Relaxed structures: AgIn

In AgIn, every In atom was replaced by Cu, Sn or Sb. Each began in the structure of AgIn, and the atoms and the lattice relaxed within its symmetry.

AgIn (Amm2), relaxed in r2SCAN:
{"group": "Amm2", "cell": {"a": 3.11, "b": 12.552, "c": 6.78}, "sites": [["Ag", "2a", 0, 0, 0.9674], ["Ag", "4e", 0.5, 0.1158, 0.2602], ["In", "2a", 0, 0, 0.5647], ["In", "4d", 0, 0.2199, 0.9367]]}

AgIn (Amm2), relaxed in PBEsol:
{"group": "Amm2", "cell": {"a": 3.082, "b": 12.436, "c": 6.699}, "sites": [["Ag", "2a", 0, 0, 0.9698], ["Ag", "4e", 0.5, 0.1157, 0.2604], ["In", "2a", 0, 0, 0.5661], ["In", "4d", 0, 0.2195, 0.9346]]}

AgIn (Amm2), relaxed in HSE06:
{"group": "Amm2", "cell": {"a": 3.099, "b": 12.715, "c": 6.828}, "sites": [["Ag", "2a", 0, 0, 0.9694], ["Ag", "4e", 0.5, 0.1161, 0.2611], ["In", "2a", 0, 0, 0.5665], ["In", "4d", 0, 0.2187, 0.9339]]}

AgCu (Amm2), unstable to distortion according to a learned potential, relaxed in PBEsol:
{"group": "Amm2", "cell": {"a": 2.746, "b": 10.564, "c": 6.663}, "sites": [["Ag", "2a", 0, 0, 0.0925], ["Ag", "4e", 0.5, 0.1263, 0.763], ["Cu", "2a", 0, 0, 0.4776], ["Cu", "4d", 0, 0.2326, 0.4889]]}

AgCu (Amm2), unstable to distortion according to a learned potential, relaxed in HSE06:
{"group": "Amm2", "cell": {"a": 2.809, "b": 10.698, "c": 6.881}, "sites": [["Ag", "2a", 0, 0, 0.0888], ["Ag", "4e", 0.5, 0.1266, 0.7609], ["Cu", "2a", 0, 0, 0.4776], ["Cu", "4d", 0, 0.2362, 0.4929]]}

AgSn (Amm2), unstable to distortion according to a learned potential, relaxed in r2SCAN:
{"group": "Amm2", "cell": {"a": 3.352, "b": 12.417, "c": 6.675}, "sites": [["Ag", "2a", 0, 0, 0.9694], ["Ag", "4e", 0.5, 0.1144, 0.2573], ["Sn", "2a", 0, 0, 0.5579], ["Sn", "4d", 0, 0.2254, 0.9421]]}

AgSn (Amm2), unstable to distortion according to a learned potential, relaxed in PBEsol:
{"group": "Amm2", "cell": {"a": 3.306, "b": 12.331, "c": 6.592}, "sites": [["Ag", "2a", 0, 0, 0.9739], ["Ag", "4e", 0.5, 0.1145, 0.259], ["Sn", "2a", 0, 0, 0.5613], ["Sn", "4d", 0, 0.2238, 0.9364]]}

AgSn (Amm2), unstable to distortion according to a learned potential, relaxed in HSE06:
{"group": "Amm2", "cell": {"a": 3.277, "b": 12.643, "c": 6.743}, "sites": [["Ag", "2a", 0, 0, 0.9685], ["Ag", "4e", 0.5, 0.1141, 0.2591], ["Sn", "2a", 0, 0, 0.5607], ["Sn", "4d", 0, 0.224, 0.9393]]}

AgSb (Amm2), unstable to distortion according to a learned potential, relaxed in r2SCAN:
{"group": "Amm2", "cell": {"a": 3.193, "b": 13.722, "c": 6.55}, "sites": [["Ag", "2a", 0, 0, 0.9747], ["Ag", "4e", 0.5, 0.1122, 0.2673], ["Sb", "2a", 0, 0, 0.5533], ["Sb", "4d", 0, 0.2145, 0.9317]]}

AgSb (Amm2), unstable to distortion according to a learned potential, relaxed in PBEsol:
{"group": "Amm2", "cell": {"a": 3.178, "b": 13.162, "c": 6.563}, "sites": [["Ag", "2a", 0, 0, 0.9805], ["Ag", "4e", 0.5, 0.1118, 0.2665], ["Sb", "2a", 0, 0, 0.5638], ["Sb", "4d", 0, 0.2175, 0.9243]]}
